Computed properties of La4C2N5 (C2/m)

La4C2N5 was derived from La4B2N5 (C2/m) by replacing B by C.

Method
PBEsol: plane-wave DFT (VASP), gave the structure
PET-OMat-S: machine-learned potential, relaxed for itself

Computing times, on virtual CPUs of a shared server
Method | k-points | One run
PBEsol (VASP) | 9×9×9 | 2.9 min on 12 CPUs
r2SCAN+D4 (VASP) | 9×9×9 | 6.2 min on 12 CPUs
PET-OMat-S | n/a | under 1 s on 1 CPU
One run is the wall time to compute the 11-atom cell from scratch, at fixed geometry with those k-points, plus any analysis of its bands, orbitals and charges, which differs between methods.

The density of states is a broadened average over interpolated bands, and can be 20% or more from the value at the Fermi level itself. The formation energy's elemental references include diamond-cubic C.

Structure
data_La4C2N5
_symmetry_space_group_name_H-M 'C2/m'
_symmetry_Int_Tables_number 12
_cell_length_a 12.222
_cell_length_b 3.721
_cell_length_c 8.916
_cell_angle_alpha 90
_cell_angle_beta 130.05
_cell_angle_gamma 90
loop_
_atom_site_label
_atom_site_fract_x
_atom_site_fract_y
_atom_site_fract_z
C1 0.0759 0 0.0945
N1 0.108 0 0.2792
N2 0.1917 0 0.0947
N3 0 0.5 0.5
La1 0.191 0 0.6144
La2 0.4228 0 0.1603

Properties
Formation energy (eV/atom): PBEsol gives −1.167, PET-OMat-S gives −1.099
Volume per atom (Å³): PBEsol gives 14.11, PET-OMat-S gives 14.56
Bulk modulus (GPa): PET-OMat-S gives 135
Density of states within 0.4 eV of E_F (states/eV per atom): PBEsol gives 0.25

It has no band gap in PBEsol.

Stability
At 0 K, PET-OMat-S finds no imaginary vibration in a supercell of 44 atoms.